Relaxed structures: Cs8Al8AsTe15

A second As atom was put on Te sites at different distances from the first, in As-doped CsAlTe2. All runs used one cell of 32 atoms, in which the atoms and the lattice relaxed.

Cs8Al8AsTe15 (P1), spin-polarized, relaxed in HSE06:
32
Lattice="-0.9278 8.3588 6.6512 -0.9291 -8.3125 6.5973 14.0584 0.0007 0.0026" pbc="T T T"
Te 12.421 -1.725 1.387
As 8.002 -0.456 1.914
Cs 2.166 0.04 1.856
Al 13.586 -3.167 3.256
Al 6.571 0.959 3.319
Cs 10.925 -0.062 4.637
Te 11.859 -4.462 4.719
Cs 3.96 -4.136 4.738
Te 11.925 3.77 4.734
Cs 3.969 4.182 4.741
Te 4.823 -0.297 4.823
Te 0.674 -1.667 5.084
Te 7.79 2.403 5.171
Te 7.791 -6.017 5.29
Al 13.134 -3.134 6.573
Al 13.129 5.155 6.592
Al 6.061 -7.414 6.727
Al 6.137 1.007 6.67
Te 4.48 -5.807 8.116
Te 11.513 -1.689 8.053
Te 4.58 2.515 8.175
Te 0.356 -4.466 8.414
Cs 1.249 0.057 8.475
Te 0.328 3.861 8.479
Cs 8.228 4.286 8.543
Cs 8.206 -4.048 8.551
Te 7.346 -0.34 8.551
Al -1.377 -3.183 9.879
Al 5.658 0.981 10.039
Cs 10.164 0.096 11.268
Te 3.858 -0.289 11.437
Te -0.232 -1.697 11.726

Cs8Al8AsTe15 (P1), spin-polarized, relaxed in PBEsol:
32
Lattice="-0.7944 8.0647 6.6237 -0.8171 -7.993 6.5327 13.655 0.0186 0.2142" pbc="T T T"
Te 12.043 -1.527 1.621
Cs 2.268 -0.067 1.82
As 7.898 -0.441 1.995
Al 6.472 0.972 3.387
Al 13.235 -3 3.45
Cs 3.807 -4.079 4.792
Cs 10.564 -0.115 4.824
Cs 3.828 3.946 4.829
Te 11.5 -4.276 4.927
Te 4.728 -0.316 4.89
Te 0.773 -1.504 5.024
Te 11.557 3.664 4.956
Te 7.653 2.463 5.23
Te 7.653 -5.679 5.289
Al -0.798 -2.984 6.525
Al 6.057 1.002 6.721
Al 5.99 -7.107 6.785
Al 12.839 5.028 6.78
Te 4.444 -5.46 8.166
Te 11.275 -1.485 8.224
Te 4.496 2.499 8.231
Te 0.532 -4.309 8.341
Cs 1.428 -0.04 8.415
Te 0.51 3.722 8.415
Cs 8.206 -3.971 8.556
Te 7.338 -0.319 8.576
Cs 8.188 4.078 8.608
Al -1.205 -3.026 9.81
Al 5.627 0.972 10.068
Cs 9.944 0.036 11.406
Te 3.837 -0.271 11.509
Te -0.028 -1.518 11.62

Cs8Al8AsTe15 (P1), spin-polarized, relaxed in r2SCAN:
32
Lattice="-0.7493 8.1719 6.6835 -0.7666 -8.0854 6.5753 14.068 0.013 0.3658" pbc="T T T"
Te 12.483 -1.567 1.776
Cs 2.431 -0.063 1.819
As 8.081 -0.427 2.095
Al 6.666 0.988 3.512
Al 13.676 -3.037 3.608
Cs 3.886 -4.121 4.906
Te 0.79 -1.525 5.031
Te 4.934 -0.285 5.046
Cs 10.903 -0.108 5.006
Cs 3.903 3.987 4.957
Te 11.972 -4.337 5.111
Te 12.028 3.715 5.151
Te 7.892 2.46 5.341
Te 7.902 -5.765 5.401
Al -0.75 -3.017 6.558
Al 6.24 -7.175 6.912
Al 6.303 1.019 6.866
Al 13.307 5.092 6.976
Te 4.73 -5.517 8.322
Te 0.584 -4.349 8.376
Te 11.766 -1.513 8.432
Te 4.797 2.549 8.406
Cs 1.671 -0.039 8.46
Te 0.56 3.775 8.461
Cs 8.63 -4.018 8.704
Te 7.566 -0.334 8.718
Cs 8.587 4.133 8.761
Al -1.124 -3.042 9.871
Al 5.907 1.002 10.241
Cs 10.306 0.034 11.616
Te 0.044 -1.527 11.68
Te 4.135 -0.256 11.706

Cs4Al4AsTe7 (P1), close pair, relaxed in HSE06:
32
Lattice="-0.7634 8.6585 6.7627 -1.3868 -8.3283 6.2799 13.9205 0.5349 -0.3072" pbc="T T T"
Te 12.133 -1.007 1.113
As 8.718 1.273 1.649
Cs 2.068 0.053 1.89
Al 13.107 -2.614 2.949
Al 6.919 1.295 3.316
Te 5.335 -0.609 4.124
Cs 11.18 1.11 4.343
Te 11.326 -3.856 4.404
Cs 4.661 4.677 4.363
Te 11.541 4.888 4.548
Cs 3.491 -4.158 4.622
Te 0.504 -1.74 5.063
Te 0.825 6.766 5.394
Te 7.629 2.36 5.603
Al 5.827 -6.863 6.043
Al 12.691 -2.54 6.209
Al 5.748 0.717 6.4
Al 12.903 6.029 6.457
Cs 8.412 -3.578 7.144
Te 3.741 2.137 7.355
Te 11.181 -0.885 7.572
As 5.304 -5.34 7.86
Te -0.125 -4.445 8.448
Te 6.27 -0.779 8.483
Cs 0.713 0.195 8.5
Cs 7.685 6.07 8.549
Te -0.002 3.989 8.629
Al 12.139 -2.401 9.504
Al 4.888 1.169 9.505
Cs 9.379 0.711 10.558
Te 6.266 3.004 10.785
Te 3.38 0.293 11.515

Cs4Al4AsTe7 (P1), close pair, relaxed in PBEsol:
32
Lattice="-0.7385 8.3706 6.6473 -1.3465 -8.1334 6.2754 13.4762 0.5254 -0.3113" pbc="T T T"
Te 11.67 -0.898 1.113
As 8.561 1.177 1.625
Cs 2.002 -0.05 1.882
Al 12.69 -2.528 2.911
Al 6.755 1.209 3.305
Te 5.15 -0.692 4.083
Te 10.891 -3.793 4.321
Cs 10.874 1.046 4.313
Cs 4.517 4.502 4.27
Te 11.037 4.751 4.444
Cs 3.353 -4.109 4.729
Te 0.541 -1.65 5.037
Te 0.839 6.591 5.28
Te 7.47 2.276 5.597
Al 5.673 -6.721 6.045
Al 12.261 -2.486 6.132
Al 12.466 5.846 6.335
Al 5.555 0.647 6.353
Cs 8.225 -3.552 7.073
Te 3.588 2.149 7.284
Te 10.758 -0.818 7.494
As 5.198 -5.196 7.877
Te -0.113 -4.416 8.355
Te 5.991 -0.918 8.412
Cs 0.731 0.082 8.429
Cs 7.352 5.782 8.367
Te 0.1 3.844 8.483
Al 11.705 -2.375 9.401
Al 4.698 1.096 9.419
Cs 9.062 0.595 10.486
Te 6.117 2.907 10.686
Te 3.171 0.215 11.426

Cs4Al4AsTe7 (P1), close pair, relaxed in r2SCAN:
32
Lattice="-0.7641 8.622 6.7781 -1.3594 -8.2314 6.2184 13.807 0.5101 -0.2933" pbc="T T T"
Te 12.037 -0.963 1.087
As 8.674 1.25 1.665
Cs 2.165 0.022 1.837
Al 13.007 -2.575 2.926
Al 6.903 1.266 3.361
Te 5.345 -0.664 4.173
Cs 11.14 1.104 4.301
Cs 4.639 4.683 4.327
Te 11.197 -3.8 4.367
Te 11.372 4.868 4.565
Cs 3.42 -4.135 4.659
Te 0.53 -1.668 5.023
Te 0.844 6.71 5.385
Te 7.629 2.345 5.648
Al 5.796 -6.789 6.015
Al 12.581 -2.494 6.172
Al 5.715 0.72 6.428
Al 12.777 5.989 6.463
Cs 8.331 -3.485 7.059
Te 3.719 2.202 7.332
Te 11.079 -0.821 7.535
As 5.262 -5.282 7.841
Te -0.13 -4.406 8.388
Cs 7.587 6.006 8.43
Te 6.169 -0.784 8.535
Cs 0.753 0.187 8.454
Te -0.005 3.975 8.625
Al 12.026 -2.364 9.458
Al 4.823 1.218 9.506
Cs 9.33 0.786 10.51
Te 6.216 3.057 10.765
Te 3.301 0.35 11.532

Cs4Al4AsTe7 (P1), middle pair, spin-polarized, relaxed in HSE06:
32
Lattice="-0.6676 8.2841 6.5652 -0.7922 -8.2922 6.561 14.0097 0.104 0.4145" pbc="T T T"
Cs 2.412 0.156 1.647
As 7.837 -0.437 2.26
Al -0.324 -3.22 2.997
Al 6.551 1.063 3.731
Te 0.715 -1.561 4.741
Te 12.113 -4.533 4.93
Cs 10.97 -0.086 4.854
Te 12.318 3.598 4.866
Cs 3.934 -4.055 5.023
Te 4.715 -0.052 5.262
Cs 3.995 4.211 5.255
Te 7.859 -5.95 5.586
Te 7.958 2.365 5.551
Al -0.696 -3.15 6.29
Al -0.628 5.007 6.29
Al 6.109 -7.259 7.076
Al 6.24 1.071 7.093
Te 0.833 -4.299 8.059
Te 0.82 3.837 8.132
Te 11.656 6.47 8.148
Te 11.646 -1.708 8.222
Cs 1.638 -0.076 8.22
Te 4.735 -5.546 8.542
As 4.982 2.602 8.572
Cs 8.493 -4.105 8.877
Te 7.378 -0.498 8.851
Cs 8.511 4.27 8.87
Al -1.005 -3.219 9.564
Al 5.83 1.038 10.288
Te 0.021 -1.643 11.399
Cs 10.347 0.049 11.418
Te 3.959 -0.082 11.763

Cs4Al4AsTe7 (P1), middle pair, spin-polarized, relaxed in PBEsol:
32
Lattice="-0.622 8.0449 6.5439 -0.7215 -7.997 6.4714 13.5277 0.0847 0.4842" pbc="T T T"
Cs 2.425 0.043 1.645
As 7.726 -0.38 2.263
Al -0.269 -3.068 3.005
Al 6.43 1.12 3.694
Te 0.751 -1.389 4.742
Cs 10.491 -0.15 4.904
Te 11.676 -4.427 4.972
Cs 3.764 -3.992 4.955
Te 11.838 3.468 5.005
Te 4.591 -0.149 5.106
Cs 3.823 4.047 5.233
Te 7.676 -5.697 5.494
Te 7.685 2.44 5.613
Al -0.643 -3.019 6.26
Al -0.562 4.925 6.299
Al 5.937 -6.986 7.023
Al 5.971 0.998 7.045
Te 0.903 -4.177 8.014
Cs 1.82 -0.088 8.147
Te 0.956 3.783 8.114
Te 11.218 -1.571 8.238
Te 11.276 6.407 8.235
Te 4.621 -5.197 8.456
As 4.745 2.571 8.479
Cs 8.366 -4.108 8.793
Te 7.12 -0.591 8.781
Cs 8.222 4.154 8.886
Al -0.936 -3.063 9.5
Al 5.656 1.059 10.187
Te 0.11 -1.432 11.275
Cs 9.952 -0.048 11.388
Te 3.777 -0.017 11.707

Cs4Al4AsTe7 (P1), middle pair, spin-polarized, relaxed in r2SCAN:
32
Lattice="-0.6283 8.137 6.5973 -0.7398 -8.1081 6.5472 13.9897 0.0922 0.511" pbc="T T T"
Cs 2.517 0.053 1.675
As 7.905 -0.391 2.287
Al -0.289 -3.11 3.04
Al 6.592 1.09 3.747
Te 0.74 -1.444 4.787
Cs 3.86 -4.028 5.028
Cs 10.87 -0.142 4.981
Te 12.138 -4.467 5.061
Te 12.304 3.54 5.059
Te 4.753 -0.083 5.246
Cs 3.914 4.084 5.276
Te 7.876 -5.767 5.544
Te 7.941 2.407 5.608
Al -0.646 -3.064 6.327
Al -0.575 4.981 6.351
Al 6.164 -7.069 7.096
Al 6.237 1.047 7.122
Te 0.88 -4.228 8.103
Te 0.906 3.817 8.185
Cs 1.87 -0.095 8.252
Te 11.719 6.452 8.33
Te 11.686 -1.612 8.352
Te 4.828 -5.32 8.557
As 4.983 2.571 8.601
Cs 8.685 -4.124 8.882
Te 7.378 -0.549 8.865
Cs 8.605 4.163 8.932
Al -0.946 -3.105 9.607
Al 5.869 1.032 10.311
Te 0.086 -1.485 11.403
Cs 10.294 -0.031 11.528
Te 4.026 -0.076 11.848

Cs4Al4AsTe7 (P1), far pair, spin-polarized, relaxed in HSE06:
32
Lattice="-0.7825 8.3283 6.5646 -0.7777 -8.3008 6.5372 14.0351 -0.0037 0.3109" pbc="T T T"
Cs 2.44 0.074 1.626
As 7.932 -0.475 2.26
Al 13.683 -3.199 3.245
Al 6.596 1.005 3.683
Te 0.662 -1.559 4.738
Cs 11.06 0.007 4.715
Te 12.135 -4.635 4.769
As 12.363 3.626 4.772
Cs 3.798 -4.114 5.05
Te 4.755 -0.182 5.138
Cs 3.846 4.218 5.065
Te 7.958 2.307 5.533
Te 7.957 -6.088 5.572
Al -0.72 5.072 6.206
Al 13.27 -3.158 6.591
Al 6.223 0.961 6.981
Al 6.177 -7.356 7.053
Te 11.537 6.395 7.957
Te 0.711 -4.334 8.087
Te 11.561 -1.826 8.071
Te 0.723 3.945 8.093
Cs 1.641 0.023 8.197
Te 4.769 -5.622 8.471
Te 4.782 2.564 8.5
Cs 8.487 -4.19 8.822
Te 7.263 -0.575 8.813
Cs 8.333 4.277 8.857
Al -1.12 -3.176 9.58
Al 5.785 0.946 10.324
Te -0.044 -1.527 11.336
Cs 10.343 0.047 11.25
Te 3.914 -0.172 11.772

Cs4Al4AsTe7 (P1), far pair, spin-polarized, relaxed in PBEsol:
32
Lattice="-0.7628 8.0206 6.531 -0.7605 -8.0121 6.5245 13.6123 -0.0021 0.3028" pbc="T T T"
Cs 2.377 -0.084 1.749
As 7.903 -0.398 2.069
Al 13.229 -3.065 3.404
Al 6.495 1.01 3.476
Cs 10.614 -0.067 4.817
Te 11.541 -4.367 4.91
Cs 3.74 -4.111 4.899
Te 0.748 -1.498 4.901
Te 4.742 -0.32 4.927
As 11.798 3.505 4.898
Cs 3.703 3.914 4.923
Te 7.704 2.441 5.345
Te 7.661 -5.685 5.372
Al 12.852 4.883 6.623
Al 12.842 -3.023 6.729
Al 6.091 0.939 6.784
Al 6.006 -7.088 6.886
Te 11.189 6.333 8.099
Te 0.598 -4.324 8.234
Te 11.242 -1.565 8.207
Te 0.65 3.702 8.21
Te 4.532 -5.395 8.289
Cs 1.507 -0.106 8.317
Te 4.525 2.44 8.281
Te 7.279 -0.484 8.619
Cs 8.357 -4.118 8.66
Cs 8.104 4.076 8.692
Al 12.435 -3.067 10.031
Al 5.635 0.889 10.106
Cs 9.955 0.005 11.367
Te 0.008 -1.468 11.467
Te 3.825 -0.303 11.57

Cs4Al4AsTe7 (P1), far pair, spin-polarized, relaxed in r2SCAN:
32
Lattice="-0.7143 8.1511 6.6037 -0.7111 -8.0959 6.5402 14.0632 -0.0018 0.4597" pbc="T T T"
Cs 2.567 -0.027 1.662
As 8.01 -0.441 2.307
Al 13.729 -3.098 3.442
Al 6.659 1.021 3.726
Te 0.733 -1.467 4.768
Cs 11.041 -0.043 4.889
Te 12.145 -4.484 4.991
As 12.386 3.578 4.991
Cs 3.759 -4.119 5.087
Cs 3.8 4.026 5.138
Te 4.846 -0.203 5.207
Te 7.99 -5.855 5.586
Te 7.996 2.364 5.573
Al -0.668 4.992 6.266
Al 13.368 -3.041 6.794
Al 6.31 0.973 7.043
Al 6.263 -7.153 7.113
Te 0.764 -4.263 8.136
Te 0.767 3.822 8.149
Cs 1.838 -0.069 8.238
Te 11.67 6.36 8.203
Te 11.725 -1.645 8.292
Te 4.869 -5.404 8.529
Te 4.867 2.565 8.579
Cs 8.741 -4.148 8.865
Te 7.402 -0.547 8.868
Cs 8.507 4.142 8.938
Al -1.03 -3.052 9.653
Al 5.905 0.951 10.394
Te 0.08 -1.406 11.395
Cs 10.385 0.017 11.456
Te 4.072 -0.193 11.883

CsAlTe2 (P1), relaxed in HSE06:
32
Lattice="-0.8407 8.2374 6.6996 -0.8396 -8.2085 6.6639 14.1096 -0.0025 0.1989" pbc="T T T"
Te 12.511 -1.688 1.656
Cs 2.287 -0.028 1.868
Te 8.277 -0.388 1.999
Al -0.41 -3.142 3.299
Al 6.616 0.968 3.486
Cs 3.944 -4.132 4.882
Cs 11.02 -0.054 4.922
Cs 3.944 4.089 4.9
Te 12.02 -4.471 4.99
Te 4.873 -0.288 4.971
Te 12.022 3.749 5.006
Te 0.732 -1.637 5.13
Te 7.825 -5.806 5.304
Te 7.824 2.418 5.319
Al -0.831 -3.117 6.642
Al -0.832 5.104 6.66
Al 6.203 -7.232 6.806
Al 6.203 0.994 6.824
Te 4.654 -5.729 8.311
Te 11.673 -1.672 8.34
Te 4.655 2.496 8.33
Te 0.478 -4.411 8.5
Cs 1.45 -0.014 8.549
Te 0.475 3.81 8.52
Cs 8.479 -4.157 8.71
Te 7.44 -0.37 8.68
Cs 8.48 4.064 8.728
Al -1.248 -3.128 9.98
Al 5.778 0.984 10.168
Cs 10.183 -0.038 11.603
Te 4.036 -0.276 11.65
Te -0.106 -1.625 11.813

CsAlTe2 (P1), relaxed in PBEsol:
32
Lattice="-0.8297 8.0542 6.6482 -0.8303 -8.01 6.5933 13.6974 -0.0004 0.1698" pbc="T T T"
Te 12.086 -1.6 1.605
Cs 2.2 -0.063 1.849
Te 8.096 -0.397 1.976
Al -0.408 -3.063 3.266
Al 6.411 0.954 3.445
Cs 3.843 -4.059 4.81
Cs 10.705 -0.084 4.839
Cs 3.843 3.97 4.838
Te 11.578 -4.37 4.915
Te 4.636 -0.279 4.914
Te 11.585 3.653 4.939
Te 0.756 -1.549 5.081
Te 7.643 -5.62 5.238
Te 7.641 2.414 5.26
Al -0.821 -3.03 6.58
Al -0.821 4.997 6.607
Al 6.006 -7.049 6.722
Al 6.007 0.988 6.75
Te 4.443 -5.539 8.208
Te 11.259 -1.573 8.23
Te 4.446 2.498 8.238
Te 0.521 -4.311 8.425
Cs 1.377 -0.044 8.47
Te 0.516 3.716 8.457
Cs 8.2 -4.087 8.612
Te 7.275 -0.364 8.595
Cs 8.202 3.937 8.638
Al -1.234 -3.042 9.887
Al 5.585 0.978 10.066
Te 3.811 -0.262 11.53
Cs 9.884 -0.056 11.46
Te -0.07 -1.532 11.705

CsAlTe2 (P1), relaxed in r2SCAN:
32
Lattice="-0.765 8.1145 6.687 -0.7648 -8.0918 6.6584 14.072 -0.002 0.3527" pbc="T T T"
Te 12.499 -1.611 1.828
Cs 2.382 -0.079 1.872
Te 8.302 -0.389 2.054
Al -0.37 -3.083 3.299
Al 6.638 0.967 3.553
Cs 3.902 -4.125 4.952
Te 4.904 -0.306 5.048
Cs 3.901 3.979 4.967
Te 0.783 -1.564 5.116
Cs 10.963 -0.103 5.071
Te 12.027 -4.425 5.154
Te 12.024 3.681 5.169
Te 7.852 -5.667 5.356
Te 7.853 2.435 5.372
Al -0.756 -3.066 6.638
Al -0.756 5.039 6.652
Al 6.26 -7.118 6.872
Al 6.26 0.984 6.886
Te 4.732 -5.601 8.389
Te 4.731 2.501 8.402
Te 0.587 -4.363 8.481
Te 11.733 -1.601 8.5
Cs 1.616 -0.068 8.545
Te 0.588 3.741 8.493
Te 7.535 -0.38 8.728
Cs 8.63 -4.153 8.778
Cs 8.63 3.951 8.793
Al -1.137 -3.071 9.972
Al 5.871 0.978 10.225
Te 4.137 -0.294 11.722
Cs 10.192 -0.094 11.744
Te 0.017 -1.55 11.788
